Relaxed structures from a DFT study of N on O's site in Dy2O3 (Ia-3)

They can include metastable forms and reference structures, such as a clean host or a free molecule. Learned potentials proposed many of the starting structures, and made any amorphous part.

A periodic cell (Dy32NO47, charge -1), relaxed in HSE06:
80
Lattice="0 0 -10.5989 0 10.5989 0 10.5989 0 0" pbc="T T T"
Dy 2.643 2.99 -10.597
O 3.812 1.371 -9.561
O 6.794 3.927 -9.55
O 1.496 6.671 -9.566
O 9.1 9.222 -9.565
O 9.553 1.5 -9.233
O 1.038 3.807 -9.232
O 6.343 6.794 -9.231
O 4.261 9.092 -9.236
O 6.672 1.04 -9.107
O 3.93 4.254 -9.1
O 9.226 6.342 -9.102
O 1.375 9.542 -9.111
Dy 5.3 2.64 -8.29
Dy 10.597 7.952 -8.291
Dy 2.997 -0.001 -7.956
Dy 2.306 5.303 -7.959
Dy 8.297 10.592 -7.95
Dy 7.609 5.298 -7.95
Dy 0.003 2.644 -7.611
Dy 5.3 7.947 -7.611
O 1.373 1.041 -6.857
O 9.228 4.258 -6.798
O 3.932 6.337 -6.807
O 6.669 9.549 -6.81
O 4.277 1.468 -6.688
O 6.348 3.797 -6.67
O 1.045 6.794 -6.675
O 9.538 9.087 -6.691
O 9.086 1.376 -6.367
O 1.501 3.941 -6.369
O 6.797 6.667 -6.348
O 3.803 9.217 -6.348
Dy 0.031 0.049 -5.27
Dy 5.302 -0.001 -5.304
Dy 2.621 2.305 -5.288
Dy 7.962 2.991 -5.295
Dy 0.006 5.281 -5.292
Dy 5.299 5.293 -5.302
Dy 2.647 7.601 -5.301
Dy 7.963 8.292 -5.31
O 6.812 1.37 -4.26
O 3.814 3.93 -4.256
O 9.107 6.673 -4.265
O 1.498 9.195 -4.265
N 1.048 1.516 -3.942
O 9.518 3.84 -3.916
O 4.256 6.793 -3.934
O 6.348 9.093 -3.933
O 3.974 1.029 -3.8
O 6.664 4.26 -3.804
O 1.375 6.329 -3.804
O 9.221 9.538 -3.806
Dy 5.303 2.644 -2.997
Dy 0.006 7.954 -3.004
Dy 2.281 0.047 -2.691
Dy 2.99 5.282 -2.655
Dy 8.286 5.304 -2.651
Dy 7.618 10.596 -2.658
Dy 0.023 2.626 -2.343
Dy 5.29 7.956 -2.316
O 9.216 1.038 -1.488
O 1.376 4.265 -1.488
O 6.659 6.351 -1.498
O 3.936 9.55 -1.496
O 6.345 1.497 -1.375
O 4.26 3.793 -1.37
O 9.552 6.805 -1.377
O 1.036 9.103 -1.38
O 6.803 9.226 -1.051
O 1.498 1.369 -0.993
O 9.07 3.953 -1.028
O 3.797 6.662 -1.049
Dy 0.003 0.003 -0.007
Dy 7.954 2.309 -0.008
Dy 5.298 5.295 -0.003
Dy 10.593 5.295 -0.013
Dy 7.95 7.605 -0.004
Dy 2.646 8.298 -0.021
Dy 5.296 10.596 -0.014

A periodic cell (Dy32NO47, charge +1), relaxed in HSE06:
80
Lattice="0 0 -10.5989 0 10.5989 0 10.5989 0 0" pbc="T T T"
Dy 5.289 0.01 -10.595
Dy 2.664 3.01 -10.589
Dy 5.289 5.308 -10.582
Dy 10.589 5.329 -10.587
Dy 7.933 7.643 -10.566
Dy 2.641 8.28 -10.581
Dy 10.589 10.581 -10.571
O 3.793 1.379 -9.56
O 6.798 3.939 -9.554
O 1.473 6.683 -9.56
O 9.105 9.227 -9.551
O 9.549 1.512 -9.245
O 1.027 3.812 -9.246
O 6.339 6.8 -9.22
O 4.253 9.099 -9.234
O 6.653 1.052 -9.12
O 3.932 4.261 -9.107
O 9.221 6.355 -9.088
O 1.365 9.543 -9.091
Dy 5.294 2.649 -8.287
Dy 10.588 7.957 -8.268
Dy 2.331 5.33 -7.979
Dy 8.25 10.586 -7.97
Dy 2.983 0.008 -7.949
Dy 7.614 5.3 -7.941
Dy 10.595 2.651 -7.61
Dy 5.292 7.954 -7.606
O 1.365 1.037 -6.824
O 9.228 4.269 -6.759
O 3.932 6.351 -6.773
O 6.651 9.553 -6.776
O 4.249 1.505 -6.675
O 6.357 3.779 -6.662
O 1.052 6.805 -6.654
O 9.517 9.101 -6.669
O 9.039 1.351 -6.427
O 1.544 3.972 -6.429
O 6.795 6.667 -6.347
O 3.791 9.233 -6.347
Dy 5.264 0.002 -5.296
Dy 10.544 0.032 -5.329
Dy 2.619 2.385 -5.34
Dy 7.95 2.93 -5.345
Dy 0.073 5.301 -5.335
Dy 5.32 5.306 -5.297
Dy 2.659 7.639 -5.288
Dy 7.936 8.27 -5.296
O 6.772 1.36 -4.263
O 3.829 3.949 -4.264
N 0.521 2.045 -4.209
O 10.123 3.227 -4.237
O 9.107 6.564 -4.247
O 1.491 9.335 -4.247
O 4.264 6.804 -3.927
O 6.328 9.098 -3.925
O 3.826 1.089 -3.813
O 6.783 4.214 -3.812
O 1.379 6.373 -3.803
O 9.21 9.517 -3.81
Dy 5.296 2.651 -3.004
Dy 10.595 7.958 -2.99
Dy 7.606 10.592 -2.651
Dy 2.991 5.306 -2.646
Dy 8.206 5.39 -2.576
Dy 2.345 10.567 -2.592
Dy 5.28 7.966 -2.306
Dy 0.008 2.637 -2.127
O 1.38 4.295 -1.458
O 6.654 6.371 -1.495
O 3.905 9.565 -1.508
O 9.203 1.016 -1.45
O 6.325 1.495 -1.385
O 4.267 3.813 -1.378
O 9.524 6.841 -1.358
O 1.047 9.09 -1.366
O 1.514 1.362 -1.067
O 9.053 3.962 -1.121
O 3.799 6.676 -1.04
O 6.778 9.236 -1.042
Dy 7.92 2.31 -0.001

A periodic cell (Dy32NO47, charge +3, net moment 2 μB), relaxed in DD-RSH-CAM:
80
Lattice="0 0 -10.5989 0 10.5989 0 10.5989 0 0" pbc="T T T"
Dy 7.902 2.298 -10.582
Dy 2.687 3.008 -10.587
Dy 5.279 5.317 -10.578
Dy 0.007 5.355 -10.563
Dy 7.927 7.641 -10.558
Dy 2.664 8.267 -10.557
Dy 5.31 10.59 -10.581
Dy 10.583 10.552 -10.571
O 3.784 1.367 -9.566
O 6.802 3.939 -9.567
O 1.491 6.677 -9.54
O 9.1 9.231 -9.543
O 9.558 1.505 -9.242
O 1.036 3.799 -9.241
O 6.34 6.797 -9.216
O 4.253 9.107 -9.216
O 6.669 1.051 -9.111
O 3.92 4.255 -9.111
O 9.229 6.342 -9.078
O 1.361 9.572 -9.077
Dy 5.297 2.655 -8.342
Dy 10.596 7.953 -8.317
Dy 2.344 5.323 -7.968
Dy 7.605 5.306 -7.953
Dy 2.991 10.592 -7.952
Dy 8.245 10.583 -7.971
Dy 10.596 2.651 -7.606
Dy 5.295 7.95 -7.608
O 3.935 6.348 -6.765
O 6.658 9.553 -6.766
O 1.395 1.071 -6.695
O 4.302 1.507 -6.701
O 6.292 3.798 -6.697
O 9.202 4.231 -6.71
O 1.066 6.856 -6.68
O 9.523 9.05 -6.68
O 9.085 1.324 -6.375
O 1.506 3.979 -6.374
O 6.806 6.667 -6.349
O 3.788 9.234 -6.348
Dy 2.805 2.408 -5.444
Dy 7.796 2.897 -5.442
Dy 0.049 5.446 -5.43
Dy 10.542 10.451 -5.43
Dy 5.329 5.342 -5.287
Dy 2.682 7.635 -5.286
Dy 7.909 8.264 -5.283
Dy 5.269 10.562 -5.291
N 0.299 2.283 -4.359
O 6.735 1.346 -4.259
O 3.859 3.96 -4.26
O 10.099 3.216 -4.24
O 9.094 6.577 -4.228
O 1.497 9.322 -4.228
O 4.263 6.812 -3.914
O 6.33 9.095 -3.915
O 3.765 1.117 -3.837
O 6.826 4.187 -3.832
O 1.358 6.362 -3.824
O 9.235 9.542 -3.824
Dy 5.296 2.654 -2.983
Dy 10.594 7.951 -2.961
Dy 2.994 5.317 -2.649
Dy 8.192 5.409 -2.559
Dy 2.396 10.498 -2.562
Dy 7.601 10.586 -2.649
Dy 5.297 7.953 -2.29
Dy 10.589 2.662 -1.975
O 9.22 1.034 -1.468
O 1.368 4.28 -1.466
O 6.654 6.363 -1.481
O 3.936 9.543 -1.483
O 6.33 1.486 -1.379
O 4.261 3.822 -1.378
O 9.525 6.829 -1.342
O 1.066 9.075 -1.343
O 1.503 1.366 -1.126
O 9.087 3.945 -1.108
O 3.794 6.677 -1.042
O 6.794 9.231 -1.041

A periodic cell (Dy32NO47, charge +2, net moment 1 μB), relaxed in DD-RSH-CAM:
80
Lattice="0 0 -10.5989 0 10.5989 0 10.5989 0 0" pbc="T T T"
Dy 5.301 0 -10.589
Dy 7.91 2.308 -10.592
Dy 2.676 3.007 -10.588
Dy 5.288 5.312 -10.584
Dy 10.594 5.344 -10.573
Dy 7.932 7.642 -10.564
Dy 2.655 8.267 -10.57
Dy 10.59 10.566 -10.568
O 3.798 1.375 -9.562
O 6.795 3.938 -9.555
O 1.481 6.68 -9.545
O 9.108 9.226 -9.542
O 9.551 1.506 -9.245
O 1.033 3.808 -9.243
O 6.343 6.797 -9.216
O 4.255 9.101 -9.227
O 6.661 1.052 -9.118
O 3.927 4.258 -9.113
O 9.223 6.355 -9.083
O 1.37 9.547 -9.092
Dy 5.296 2.654 -8.311
Dy 10.597 7.955 -8.286
Dy 2.337 5.322 -7.974
Dy 2.987 10.597 -7.96
Dy 8.249 10.588 -7.972
Dy 7.612 5.303 -7.947
Dy 10.593 2.651 -7.611
Dy 5.295 7.952 -7.605
O 1.379 1.042 -6.787
O 3.927 6.355 -6.767
O 6.659 9.551 -6.77
O 4.26 1.516 -6.683
O 6.334 3.784 -6.676
O 9.218 4.252 -6.739
O 1.051 6.816 -6.659
O 9.531 9.089 -6.671
O 9.055 1.343 -6.405
O 1.528 3.968 -6.404
O 3.793 9.237 -6.351
O 6.798 6.667 -6.348
Dy 2.705 2.376 -5.407
Dy 7.881 2.927 -5.388
Dy 0.063 5.361 -5.376
Dy 10.537 10.549 -5.399
Dy 5.316 5.321 -5.294
Dy 2.666 7.646 -5.286
Dy 7.925 8.267 -5.289
Dy 5.268 10.584 -5.293
O 6.752 1.359 -4.264
N 0.413 2.161 -4.25
O 3.829 3.945 -4.268
O 10.118 3.198 -4.195
O 9.105 6.573 -4.238
O 1.488 9.343 -4.238
O 4.258 6.807 -3.923
O 6.332 9.101 -3.922
O 3.788 1.104 -3.826
O 6.796 4.204 -3.821
O 1.369 6.374 -3.814
O 9.223 9.541 -3.824
Dy 5.291 2.653 -2.999
Dy 10.591 7.959 -2.98
Dy 7.603 10.593 -2.651
Dy 2.989 5.313 -2.65
Dy 8.199 5.398 -2.57
Dy 2.38 10.524 -2.567
Dy 5.293 7.956 -2.303
Dy 10.591 2.659 -2.038
O 9.213 1.026 -1.457
O 1.376 4.288 -1.457
O 6.658 6.369 -1.488
O 3.926 9.546 -1.494
O 6.329 1.491 -1.386
O 4.261 3.819 -1.383
O 9.524 6.835 -1.356
O 1.06 9.081 -1.359
O 1.513 1.36 -1.094
O 9.057 3.965 -1.106
O 3.801 6.674 -1.046
O 6.788 9.234 -1.046

A periodic cell (Dy32NO47, charge +1, net moment 2 μB), relaxed in DD-RSH-CAM:
80
Lattice="0 0 -10.5989 0 10.5989 0 10.5989 0 0" pbc="T T T"
Dy 7.929 2.297 -10.581
Dy 0.002 5.322 -10.575
Dy 2.655 8.273 -10.585
Dy 5.302 10.59 -10.595
O 3.788 1.365 -9.569
O 6.797 3.928 -9.557
O 9.111 9.232 -9.573
O 1.496 6.676 -9.547
O 9.562 1.49 -9.227
O 1.042 3.795 -9.229
O 6.346 6.789 -9.232
O 4.246 9.102 -9.224
O 6.666 1.04 -9.114
O 3.922 4.248 -9.116
O 9.221 6.349 -9.098
O 1.367 9.561 -9.098
Dy 5.307 2.658 -8.316
Dy 10.595 7.938 -8.306
Dy 2.317 5.304 -7.957
Dy 2.99 10.592 -7.951
Dy 8.268 10.588 -7.975
Dy 7.614 5.29 -7.948
Dy 0.011 2.636 -7.597
Dy 5.299 7.94 -7.617
O 9.235 4.232 -6.79
O 3.927 6.344 -6.79
O 6.669 9.541 -6.798
O 1.393 1.049 -6.717
O 4.306 1.477 -6.713
O 6.342 3.793 -6.672
O 1.044 6.805 -6.673
O 9.519 9.064 -6.693
O 9.102 1.335 -6.355
O 1.516 3.938 -6.362
O 6.797 6.664 -6.356
O 3.804 9.224 -6.352
Dy 2.796 2.389 -5.412
Dy 10.541 10.475 -5.394
Dy 7.95 2.97 -5.301
Dy 0.01 5.298 -5.301
Dy 5.321 5.315 -5.295
Dy 2.656 7.613 -5.302
Dy 7.919 8.262 -5.295
Dy 5.307 10.582 -5.303
O 3.833 3.95 -4.258
O 9.103 6.658 -4.254
O 1.502 9.283 -4.253
O 6.785 1.364 -4.25
N 0.995 1.625 -4.025
O 9.586 3.766 -3.918
O 4.253 6.802 -3.925
O 6.34 9.095 -3.925
O 3.888 1.069 -3.838
O 6.691 4.243 -3.804
O 1.371 6.367 -3.806
O 9.222 9.537 -3.824
Dy 5.303 2.651 -2.988
Dy -0.001 7.95 -2.981
Dy 2.982 5.304 -2.652
Dy 8.284 5.313 -2.654
Dy 7.611 10.594 -2.652
Dy 2.376 10.546 -2.618
Dy 5.31 7.934 -2.308
Dy 10.51 2.725 -2.204
O 9.207 1.053 -1.475
O 1.355 4.278 -1.477
O 6.676 6.34 -1.503
O 3.927 9.542 -1.5
O 6.335 1.489 -1.372
O 4.244 3.806 -1.38
O 9.554 6.799 -1.373
O 1.071 9.094 -1.369
O 1.49 1.388 -1.162
O 9.089 3.936 -1.024
O 3.804 6.67 -1.049
O 6.791 9.224 -1.049
Dy 2.648 2.989 -0.013
Dy 5.299 5.296 -0.005
Dy 7.947 7.609 -0.003
Dy 0.003 10.595 -0.011

A periodic cell (Dy32NO47, net moment 1 μB), relaxed in DD-RSH-CAM:
80
Lattice="0 0 -10.5989 0 10.5989 0 10.5989 0 0" pbc="T T T"
Dy 7.929 2.311 -10.595
Dy 10.586 5.322 -10.59
O 3.796 1.377 -9.565
O 6.782 3.933 -9.552
O 1.49 6.683 -9.555
O 9.095 9.234 -9.562
O 9.543 1.503 -9.229
O 1.034 3.812 -9.23
O 6.338 6.797 -9.234
O 4.249 9.101 -9.245
O 6.66 1.045 -9.112
O 3.918 4.258 -9.107
O 9.214 6.359 -9.099
O 1.366 9.555 -9.11
Dy 5.299 2.655 -8.301
Dy 10.591 7.952 -8.298
Dy 8.278 0.002 -7.957
Dy 2.303 5.31 -7.956
Dy 7.603 5.301 -7.951
Dy 2.992 10.597 -7.964
Dy 10.594 2.652 -7.613
Dy 5.293 7.95 -7.618
O 1.377 1.056 -6.828
O 9.221 4.254 -6.793
O 3.925 6.345 -6.801
O 6.664 9.551 -6.804
O 4.28 1.477 -6.698
O 6.343 3.8 -6.672
O 1.038 6.801 -6.673
O 9.532 9.088 -6.691
O 9.105 1.364 -6.35
O 1.496 3.937 -6.362
O 6.792 6.674 -6.356
O 3.796 9.224 -6.355
Dy 2.698 2.342 -5.356
Dy 7.953 2.985 -5.297
Dy 0.001 5.292 -5.294
Dy 5.306 5.308 -5.302
Dy 2.649 7.605 -5.304
Dy 7.941 8.286 -5.305
Dy 0.006 10.562 -5.342
Dy 5.297 10.592 -5.306
O 6.79 1.371 -4.258
O 3.821 3.941 -4.267
O 9.1 6.67 -4.259
O 1.499 9.228 -4.257
N 1.013 1.584 -3.953
O 9.547 3.803 -3.915
O 4.25 6.799 -3.931
O 6.343 9.101 -3.931
O 3.92 1.054 -3.82
O 6.673 4.255 -3.806
O 1.368 6.349 -3.806
O 9.224 9.546 -3.822
Dy 5.295 2.653 -2.998
Dy 10.595 7.955 -2.995
Dy 2.312 0.009 -2.657
Dy 7.615 0.005 -2.659
Dy 2.982 5.294 -2.658
Dy 8.277 5.314 -2.651
Dy 5.29 7.954 -2.316
Dy 10.565 2.693 -2.243
O 9.203 1.054 -1.473
O 1.364 4.289 -1.469
O 6.66 6.356 -1.503
O 3.905 9.566 -1.518
O 6.335 1.499 -1.38
O 4.247 3.806 -1.378
O 9.543 6.813 -1.374
O 1.042 9.113 -1.38
O 1.487 1.384 -1.061
O 3.794 6.676 -1.056
O 6.784 9.234 -1.056
O 9.062 3.963 -1.018
Dy 5.291 0.007 -0.012
Dy 10.59 0.004 -0.006
Dy 2.643 3.002 -0.003
Dy 5.291 5.306 -0.006
Dy 7.937 7.619 -0.004
Dy 2.639 8.292 -0.01

A periodic cell (Dy32NO47, charge -1), relaxed in DD-RSH-CAM:
80
Lattice="0 0 -10.5989 0 10.5989 0 10.5989 0 0" pbc="T T T"
O 3.812 1.373 -9.562
O 6.79 3.927 -9.552
O 1.495 6.671 -9.567
O 9.102 9.22 -9.564
O 9.555 1.495 -9.232
O 1.04 3.806 -9.232
O 6.343 6.792 -9.229
O 4.261 9.096 -9.234
O 6.675 1.042 -9.109
O 3.927 4.253 -9.102
O 9.222 6.343 -9.104
O 1.377 9.544 -9.113
Dy 5.302 2.639 -8.294
Dy 0 7.951 -8.297
Dy 3.001 0 -7.954
Dy 2.302 5.302 -7.958
Dy 7.606 5.296 -7.95
Dy 8.298 10.593 -7.95
Dy 0.002 2.644 -7.609
Dy 5.299 7.947 -7.609
O 1.378 1.044 -6.854
O 9.225 4.258 -6.794
O 3.93 6.338 -6.804
O 6.671 9.548 -6.807
O 4.28 1.467 -6.693
O 6.347 3.8 -6.672
O 1.044 6.793 -6.676
O 9.534 9.083 -6.698
O 9.088 1.377 -6.367
O 1.495 3.941 -6.368
O 6.795 6.668 -6.35
O 3.806 9.216 -6.348
Dy 0.032 0.045 -5.274
Dy 5.302 0.002 -5.307
Dy 2.624 2.311 -5.289
Dy 7.96 2.991 -5.297
Dy 0.005 5.283 -5.291
Dy 5.298 5.294 -5.302
Dy 2.646 7.6 -5.303
Dy 7.963 8.294 -5.309
O 6.81 1.371 -4.259
O 3.818 3.933 -4.253
O 9.108 6.673 -4.265
O 1.496 9.192 -4.264
N 1.048 1.514 -3.939
O 9.518 3.84 -3.915
O 4.255 6.794 -3.931
O 6.347 9.098 -3.932
O 3.971 1.031 -3.805
O 6.667 4.258 -3.807
O 1.375 6.331 -3.806
O 9.218 9.539 -3.808
Dy 5.301 2.643 -3.001
Dy 0.003 7.957 -3.005
Dy 2.283 0.043 -2.69
Dy 2.99 5.284 -2.655
Dy 8.289 5.304 -2.651
Dy 7.618 10.596 -2.657
Dy 0.021 2.627 -2.337
Dy 5.295 7.954 -2.312
O 9.215 1.038 -1.485
O 1.378 4.266 -1.487
O 6.662 6.348 -1.494
O 3.941 9.545 -1.49
O 6.346 1.495 -1.377
O 4.26 3.796 -1.373
O 9.551 6.801 -1.377
O 1.037 9.104 -1.381
O 3.8 6.665 -1.05
O 1.495 1.371 -0.994
O 9.068 3.953 -1.027
O 6.802 9.225 -1.049
Dy 0.003 0.001 -0.009
Dy 7.955 2.307 -0.006
Dy 2.642 2.993 -0.002
Dy 5.296 5.296 -0.003
Dy 10.593 5.293 -0.01
Dy 7.949 7.605 -0.004
Dy 2.646 8.3 -0.019
Dy 5.299 10.597 -0.011

A periodic cell (Dy32NO47, charge +1), relaxed in DD-RSH-CAM:
80
Lattice="0 0 -10.5989 0 10.5989 0 10.5989 0 0" pbc="T T T"
Dy 5.291 0.009 -10.592
Dy 2.667 3.01 -10.59
Dy 5.291 5.307 -10.581
Dy 10.592 5.332 -10.584
Dy 7.933 7.64 -10.565
Dy 2.644 8.278 -10.577
Dy 10.587 10.578 -10.571
O 3.793 1.379 -9.558
O 6.799 3.938 -9.551
O 1.474 6.684 -9.556
O 9.106 9.225 -9.55
O 9.548 1.511 -9.246
O 1.03 3.81 -9.247
O 6.34 6.799 -9.218
O 4.253 9.1 -9.231
O 6.654 1.052 -9.12
O 3.932 4.259 -9.108
O 9.22 6.355 -9.089
O 1.367 9.543 -9.093
Dy 5.295 2.649 -8.288
Dy 10.589 7.956 -8.271
Dy 2.331 5.329 -7.979
Dy 8.25 10.584 -7.972
Dy 2.986 0.006 -7.947
Dy 7.613 5.301 -7.939
Dy 10.596 2.65 -7.61
Dy 5.293 7.954 -7.603
O 1.368 1.036 -6.818
O 9.227 4.267 -6.758
O 3.931 6.353 -6.775
O 6.652 9.552 -6.778
O 4.251 1.504 -6.679
O 6.357 3.782 -6.665
O 1.055 6.806 -6.657
O 9.513 9.098 -6.673
O 9.039 1.35 -6.435
O 1.543 3.972 -6.435
O 6.794 6.668 -6.347
O 3.794 9.231 -6.348
Dy 5.267 0.002 -5.3
Dy 10.536 0.026 -5.337
Dy 2.627 2.39 -5.348
Dy 7.95 2.927 -5.349
Dy 0.076 5.3 -5.337
Dy 5.318 5.307 -5.3
Dy 2.66 7.638 -5.29
Dy 7.934 8.271 -5.298
O 6.77 1.361 -4.262
O 3.832 3.95 -4.263
N 0.51 2.056 -4.216
O 10.106 3.238 -4.23
O 9.108 6.564 -4.244
O 1.491 9.337 -4.244
O 4.261 6.804 -3.924
O 6.329 9.101 -3.924
O 3.82 1.089 -3.814
O 6.785 4.215 -3.813
O 1.38 6.377 -3.804
O 9.207 9.515 -3.811
Dy 5.295 2.651 -3.007
Dy 10.595 7.96 -2.989
Dy 2.992 5.305 -2.646
Dy 8.203 5.395 -2.571
Dy 2.352 10.559 -2.584
Dy 7.605 10.593 -2.649
Dy 5.284 7.964 -2.306
Dy 0.005 2.64 -2.123
O 1.38 4.294 -1.455
O 6.654 6.373 -1.49
O 3.909 9.558 -1.502
O 9.202 1.017 -1.447
O 6.324 1.494 -1.386
O 4.268 3.815 -1.38
O 9.525 6.84 -1.359
O 1.051 9.089 -1.365
O 1.514 1.36 -1.071
O 9.052 3.964 -1.118
O 3.801 6.677 -1.041
O 6.778 9.233 -1.042
Dy 7.918 2.307 0
